Relaxed structures: TaW3S4Se4

In TaW3S4Se4, one W atom in 9 (site 3 of 3) was replaced by Nb or In. All runs used one cell of 36 atoms, in which the atoms and the lattice relaxed.

Nb substituting for W (site 3 of 3) in TaW3S4Se4 (P3m1), 1 in 9, relaxed in PBE+D3(BJ) (VASP):
{"group": "P31m", "cell": {"a": 5.658, "c": 24.662}, "sites": [["Nb", "1a", 0, 0, 0.8826], ["S", "1a", 0, 0, 0.0599], ["S", "2b", "1/3", "2/3", 0.0599], ["S", "3c", 0, 0.659, 0.9442], ["S", "3c", 0, 0.6667, 0.3087], ["S", "3c", 0, 0.6667, 0.4368], ["Se", "1a", 0, 0, 0.1905], ["Se", "1a", 0, 0, 0.5549], ["Se", "1a", 0, 0, 0.6921], ["Se", "2b", "1/3", "2/3", 0.1905], ["Se", "2b", "1/3", "2/3", 0.5549], ["Se", "2b", "1/3", "2/3", 0.692], ["Se", "3c", 0, 0.6622, 0.8128], ["Ta", "1a", 0, 0, 0.3728], ["Ta", "2b", "1/3", "2/3", 0.3728], ["W", "2b", "1/3", "2/3", 0.8823], ["W", "3c", 0, 0.6667, 0.1213], ["W", "3c", 0, 0.6667, 0.6236]]}

In substituting for W (site 3 of 3) in TaW3S4Se4 (P3m1), 1 in 9, relaxed in PBE+D3(BJ) (VASP):
{"group": "P31m", "cell": {"a": 5.707, "c": 24.692}, "sites": [["In", "1a", 0, 0, 0.8859], ["S", "1a", 0, 0, 0.0606], ["S", "2b", "1/3", "2/3", 0.0611], ["S", "3c", 0, 0.6293, 0.947], ["S", "3c", 0, 0.6667, 0.4359], ["S", "3c", 0, 0.6667, 0.3088], ["Se", "1a", 0, 0, 0.1905], ["Se", "1a", 0, 0, 0.5543], ["Se", "1a", 0, 0, 0.6907], ["Se", "2b", "1/3", "2/3", 0.1905], ["Se", "2b", "1/3", "2/3", 0.5543], ["Se", "2b", "1/3", "2/3", 0.6903], ["Se", "3c", 0, 0.6397, 0.8117], ["Ta", "1a", 0, 0, 0.3724], ["Ta", "2b", "1/3", "2/3", 0.3724], ["W", "2b", "1/3", "2/3", 0.8828], ["W", "3c", 0, 0.6668, 0.6224], ["W", "3c", 0, 0.6669, 0.1218]]}
